Computed properties of Zn4Te3Se (P-43m)

Zn4Te3Se was derived from ZnTe (F-43m) by replacing 25% of the Te by Se in an ordered pattern.

Our DFT code relaxed the cell in PBEsol, with our DFT code's soft PAW datasets, plane waves to 420 eV, Gaussian smearing of 0.02 eV. That geometry also served for LDA (VASP). A copy was also relaxed with the machine-learned potential SevenNet-0.

Computing times, on virtual CPUs of a shared Intel Xeon (Granite Rapids) server
Method | k-points | One run
PBEsol (our DFT code) | 4×4×4 | 33 s on 1 CPU
LDA (VASP) | 4×4×4 | not given
SevenNet-0 | n/a | under 1 s on 1 CPU
One run is the wall time to compute the 8-atom cell from scratch, at fixed geometry with those k-points, plus any analysis of its bands, orbitals and charges, which differs between methods.

Spin-orbit coupling is left out of the properties listed below, though the crystal holds Te.

data_Zn4Te3Se
_symmetry_space_group_name_H-M 'P-43m'
_symmetry_Int_Tables_number 215
_cell_length_a 5.961
_cell_length_b 5.961
_cell_length_c 5.961
_cell_angle_alpha 90
_cell_angle_beta 90
_cell_angle_gamma 90
loop_
_atom_site_label
_atom_site_fract_x
_atom_site_fract_y
_atom_site_fract_z
Zn1 0.2407 0.2407 0.2407
Se1 0 0 0
Te1 0 0.5 0.5

Zn has 1 Se at 2.48 and 3 Te at 2.61 Å.

Band gap (eV): PBEsol gives 1.03, LDA gives 0.94
Formation energy (eV/atom): PBEsol gives −0.451, SevenNet-0 gives −0.536
Volume per atom (Å³): PBEsol gives 26.47, SevenNet-0 gives 28.09
Bulk modulus (GPa): PBEsol gives 53, SevenNet-0 gives 44
Harmonic-mean electron mass (m_e): PBEsol gives 0.085, LDA gives 0.078
Harmonic-mean hole mass (m_e): PBEsol gives 0.18, LDA gives 0.17
Shear modulus (GPa): PBEsol gives 25, SevenNet-0 gives 15

In PBEsol the gap is direct in this ordered cell; the valence edge is mainly Te p; the conduction edge is mainly Zn s and Te s.

At 0 K, PBEsol finds no imaginary vibration at the zone centre. Its PBEsol energy of mixing from ZnTe and ZnSe in the F-43m structure is +16 meV/atom.